Relaxed structures: SiC

The amount of N in SiC was varied, by putting it in place of one C atom (site 4 of 7) in cells of 42 and 14 atoms. In each cell the atoms and the lattice relaxed.

N substituting for C (site 4 of 7) in SiC (R3m), 4.76% N, relaxed in PBEsol (VASP):
42
Lattice="-0.0014 5.3285 -0.0015 -4.6166 2.6654 -0.0031 -1.5301 0.8834 17.5814" pbc="T T T"
C -1.541 0.889 0.62
C -3.08 3.554 0.619
C -4.62 6.219 0.615
Si -1.541 0.89 2.507
Si -3.08 3.555 2.506
Si -4.62 6.219 2.503
C -3.08 1.778 3.135
C -4.62 4.443 3.134
C -1.542 4.442 3.138
Si -3.077 1.776 5.024
Si -4.616 4.441 5.022
Si -1.539 4.44 5.029
C -1.538 0.891 5.664
C -3.08 3.551 5.662
C -4.614 6.216 5.66
Si -1.536 0.89 7.539
Si -3.078 3.55 7.538
Si -4.612 6.215 7.535
C -1.536 2.675 8.178
C -3.067 5.322 8.175
C -4.625 7.986 8.174
Si -1.524 2.64 10.029
Si -4.587 2.664 10.027
Si -3.077 5.328 10.026
C -3.059 1.767 10.679
C -4.599 4.43 10.678
N -1.521 4.43 10.672
Si -3.072 1.773 12.572
Si -4.611 4.438 12.571
Si -1.533 4.437 12.588
C -1.535 2.668 13.165
C -3.069 5.324 13.164
C -4.619 7.989 13.162
Si -1.534 2.665 15.076
Si -3.069 5.324 15.074
Si -4.616 7.989 15.073
C -1.532 0.887 15.683
C -3.073 3.548 15.682
C -4.608 6.212 15.679
Si -1.532 0.886 17.579
Si -3.072 3.548 17.577
Si -4.61 6.213 17.575

N substituting for C (site 4 of 7) in SiC (R3m), 14.3% N, spin-polarized, relaxed in PBEsol (VASP):
14
Lattice="-1.5383 2.6644 0 1.5383 2.6644 0 -1.5383 -0.8881 -17.461" pbc="T T T"
C -1.538 2.664 -16.858
Si -1.538 2.664 -14.971
C -1.538 0.888 -14.339
Si -1.538 0.888 -12.45
C -1.538 2.664 -11.813
Si -1.538 2.664 -9.94
C 0 1.776 -9.311
Si 0 1.776 -7.492
N 0 3.553 -6.841
Si 0 3.553 -4.959
C 0 1.776 -4.44
Si 0 1.776 -2.511
C -1.538 2.664 -1.918
Si -1.538 2.664 -0.019
